Computed properties of Cu2BiSbO4 (Imm2)

This crystal was derived from CuBiO2 (Immm) by replacing 50% of the Bi by Sb in an ordered pattern.

How was it computed?
VASP relaxed the cell in PBEsol, with PBE PAW potentials (O, Cu, Sb, Bi_d), a 520 eV cutoff, Gaussian smearing of 0.02 eV. That geometry also served for the hybrid HSE06 (VASP) and LDA+U (GPAW; U = 5.0 eV on Cu 3d).

Computing times, on virtual CPUs of a shared Intel Xeon server
Method | k-points | One run
PBEsol (VASP) | 6×6×6 | not given
LDA+U (GPAW) | 6×6×6 | 8.5 min on 2 CPUs
r2SCAN (VASP) | 6×6×6 | not given
HSE06 (VASP) | 3×3×3 | not given
One run is the wall time to compute the 8-atom cell from scratch, at fixed geometry with those k-points, plus any analysis of its bands, orbitals and charges, which differs between methods.

A machine-learned potential finds that this structure, once disturbed, distorts and gains at least 48 meV per atom. Spin-orbit coupling is left out of the properties listed below, though the crystal holds Bi.

What does the calculation predict?
Method | Band gap (eV) | Formation energy (eV/atom) | Volume per atom (Å³) | Harmonic-mean electron mass (m_e)
PBEsol | 0.69 | −0.896 | 15.66 | 0.352
HSE06 | 1.75 | n/a | n/a | n/a
LDA+U | 0.93 | n/a | n/a | 0.370

In PBEsol the gap is indirect; the valence edge is mainly Cu d. Local-orbital PBEsol in the program GPAW disagrees on the harmonic-mean electron mass, giving 0.599 m_e.

What is known of its stability?
At 0 K, PBEsol finds it unstable, with imaginary vibration at the zone centre (down to 120i cm⁻¹).

Where are the atoms?
The crystal is orthorhombic (Imm2). Its primitive cell in extended XYZ format, in Å:
8
Lattice="-3.9923 0 0 0 5.7537 0 1.9962 -2.8769 -5.4539" pbc="T T T"
O 0 1.467 -1.819
O 0 4.287 -1.819
O -1.996 -1.506 -3.653
O -1.996 1.506 -3.653
Cu -1.996 -1.283 -5.454
Cu -1.996 1.283 -5.454
Sb 0 2.877 -3.346
Bi -1.996 0 -2.071